Relaxed structures: Cd3SeTe2

Films of Cd3SeTe2 with (11-20) faces were cut to different thicknesses. Each has the bulk's composition, and bare surfaces. Indices refer to the conventional cell of the ordered crystal (P3m1). On the cubic axes of the simpler crystal in which Se and Te aren't told apart, (11-20) is of the type {110}. The in-plane lattice was held at the bulk's, and all atoms relaxed.

The (11-20) surface of Cd3SeTe2 (P3m1), 4.6 Å film, relaxed in PBE (VASP):
12
Lattice="11.219 0 0 0 7.9409 0 0 0 15.2923" pbc="T T F"
Te 8.573 4.113 6.179
Te 4.779 6.86 6.159
Se 1.082 1.523 6.455
Cd 3.545 1.161 7.337
Cd 11.138 3.749 7.284
Cd 7.345 6.417 7.25
Cd 7.345 2.447 8.042
Cd 3.545 5.131 7.955
Cd 11.138 7.719 8.008
Se 1.082 5.493 8.837
Te 8.573 0.143 9.113
Te 4.779 2.89 9.133

The (11-20) surface of Cd3SeTe2 (P3m1), 6.9 Å film, relaxed in PBE (VASP):
18
Lattice="11.219 0 0 0 7.9409 0 0 0 17.5847" pbc="T T F"
Te 8.505 3.947 6.249
Te 4.586 6.594 6.238
Se 0.948 1.389 6.487
Cd 7.298 6.386 6.914
Cd 3.511 1.126 6.961
Cd 11.186 3.769 7.05
Te 8.548 0.139 8.792
Cd 0.221 0.192 8.792
Te 4.792 2.841 8.792
Cd 7.696 2.902 8.792
Se 1.049 5.481 8.792
Cd 3.789 5.552 8.792
Cd 11.186 3.769 10.535
Cd 3.511 1.126 10.624
Cd 7.298 6.386 10.671
Se 0.948 1.389 11.098
Te 8.505 3.947 11.335
Te 4.586 6.594 11.346

The (11-20) surface of Cd3SeTe2 (P3m1), 9.2 Å film, relaxed in PBE (VASP):
24
Lattice="11.219 0 0 0 7.9409 0 0 0 19.877" pbc="T T F"
Te 4.616 6.626 6.144
Te 8.528 3.968 6.173
Se 0.939 1.396 6.502
Cd 7.278 6.337 7.012
Cd 3.478 1.064 7.075
Cd 11.13 3.728 7.212
Cd 7.577 2.77 8.55
Cd 3.718 5.442 8.556
Cd 0.175 0.09 8.682
Te 8.522 0.08 8.886
Te 4.721 2.778 8.9
Se 1.022 5.425 8.913
Se 1.022 1.454 10.964
Te 8.522 4.051 10.991
Te 4.721 6.749 10.977
Cd 0.175 4.06 11.195
Cd 3.718 1.472 11.321
Cd 7.577 6.74 11.327
Cd 11.13 7.698 12.665
Cd 3.478 5.035 12.802
Cd 7.278 2.367 12.865
Se 0.939 5.366 13.375
Te 4.616 2.655 13.733
Te 8.528 7.939 13.704
